Trigonal B6Sb from first principles

This crystal was modelled from B6P (R-3m) by replacing P by Sb.

How was it computed?
Our DFT code relaxed the cell in PBE, with our DFT code's soft PAW datasets, plane waves to 420 eV, Gaussian smearing of 0.02 eV. That geometry also served for the hybrid HSE06@PBE (GPAW). A copy was also relaxed with the machine-learned potential MACE-MPA-0.

Computing times, on virtual CPUs of a shared Intel Xeon (Granite Rapids) server
Method | k-points | One run
PBE (our DFT code) | 5×5×5 | not given
GLLB-SC (GPAW) | 5×5×5 | 2.5 min on 1 CPU
HSE06@PBE (GPAW) | 3×3×3 | 1.8 min on 2 CPUs
MACE-MPA-0 | n/a | under 1 s on 1 CPU
One run is the wall time to compute the 14-atom cell from scratch, at fixed geometry with those k-points, plus any analysis of its bands, orbitals and charges, which differs between methods.

The HSE06@PBE k-mesh misses a band edge, which was reached by a step of 0.57 eV along the PBE bands.

Where are the atoms?
The crystal is trigonal (R-3m). Its primitive cell in extended XYZ format, in Å:
14
Lattice="3.2313 1.8656 4.022 -3.2313 1.8656 4.022 0 -3.7312 4.022" pbc="T T T"
B -1.859 1.073 4.356
B 0 -2.147 4.356
B 1.859 1.073 4.356
B -1.859 -1.073 7.711
B 1.859 -1.073 7.711
B 0 2.147 7.711
B -0.983 0.567 1.443
B 0 -1.135 1.443
B 0.983 0.567 1.443
B -0.983 -0.567 10.623
B 0.983 -0.567 10.623
B 0 1.135 10.623
Sb 0 0 4.692
Sb 0 0 7.374

What does the calculation predict?
Property | Method and value
Band gap (eV) | PBE gives 2.00, HSE06@PBE gives 2.81
Formation energy (eV/atom) | PBE gives 0.027, MACE-MPA-0 gives 0.094
Volume per atom (Å³) | PBE gives 10.39, MACE-MPA-0 gives 10.60
Mean static permittivity | PBE gives 9.3

In PBE the gap is indirect; the valence edge is mainly B p and Sb p; the conduction edge is mainly B s, Sb s and B p.

What is known of its stability?
At 0 K, PBE finds no imaginary vibration at the zone centre. In PBE it is unstable against its elements.